Relaxed structures: CdZnC4N4S4

Biaxial strain was applied to CdZnC4N4S4 in the (001) plane. Positive strain is tensile. Indices refer to the conventional cell of the ordered crystal (I-4). The atoms and the rest of the lattice relaxed, so that the only stress is the imposed one.

CdZnC4N4S4 (I-4), relaxed in PBEsol (VASP):
{"group": "I-4", "cell": {"a": 11.028, "c": 4.68}, "sites": [["C", "8g", 0.0693, 0.2744, 0.8866], ["Cd", "2a", 0, 0, 0], ["N", "8g", 0.0419, 0.3609, 0.0181], ["S", "8g", 0.1108, 0.1568, 0.6971], ["Zn", "2c", 0, 0.5, 0.25]]}

CdZnC4N4S4 (I-4), -2.4% biaxial strain in the (001) plane, relaxed in PBEsol (VASP):
{"group": "I-4", "cell": {"a": 10.764, "c": 4.894}, "sites": [["C", "8g", 0.0735, 0.2748, 0.8881], ["Cd", "2a", 0, 0, 0], ["N", "8g", 0.0461, 0.3614, 0.0211], ["S", "8g", 0.1138, 0.1559, 0.6999], ["Zn", "2c", 0, 0.5, 0.25]]}

CdZnC4N4S4 (I-4), -1.2% biaxial strain in the (001) plane, relaxed in PBEsol (VASP):
{"group": "I-4", "cell": {"a": 10.896, "c": 4.786}, "sites": [["C", "8g", 0.0715, 0.2746, 0.8873], ["Cd", "2a", 0, 0, 0], ["N", "8g", 0.0441, 0.3611, 0.0197], ["S", "8g", 0.1124, 0.1563, 0.6985], ["Zn", "2c", 0, 0.5, 0.25]]}

CdZnC4N4S4 (I-4), +1.2% biaxial strain in the (001) plane, relaxed in PBEsol (VASP):
{"group": "I-4", "cell": {"a": 11.161, "c": 4.572}, "sites": [["C", "8g", 0.0671, 0.2742, 0.8857], ["Cd", "2a", 0, 0, 0], ["N", "8g", 0.0395, 0.3606, 0.0165], ["S", "8g", 0.1093, 0.1573, 0.6959], ["Zn", "2c", 0, 0.5, 0.25]]}

CdZnC4N4S4 (I-4), +2.4% biaxial strain in the (001) plane, relaxed in PBEsol (VASP):
{"group": "I-4", "cell": {"a": 11.293, "c": 4.477}, "sites": [["C", "8g", 0.0644, 0.2742, 0.8853], ["Cd", "2a", 0, 0, 0], ["N", "8g", 0.0366, 0.3603, 0.0149], ["S", "8g", 0.1074, 0.158, 0.6953], ["Zn", "2c", 0, 0.5, 0.25]]}

CdZnC4N4S4 (I-4), +2.4% biaxial strain in the (001) plane, other dimensions held, relaxed in PBEsol (VASP):
{"group": "I-4", "cell": {"a": 11.293, "c": 4.68}, "sites": [["C", "8g", 0.0582, 0.2753, 0.8907], ["Cd", "2a", 0, 0, 0], ["N", "8g", 0.0321, 0.3605, 0.0203], ["S", "8g", 0.0991, 0.1607, 0.7003], ["Zn", "2c", 0, 0.5, 0.25]]}
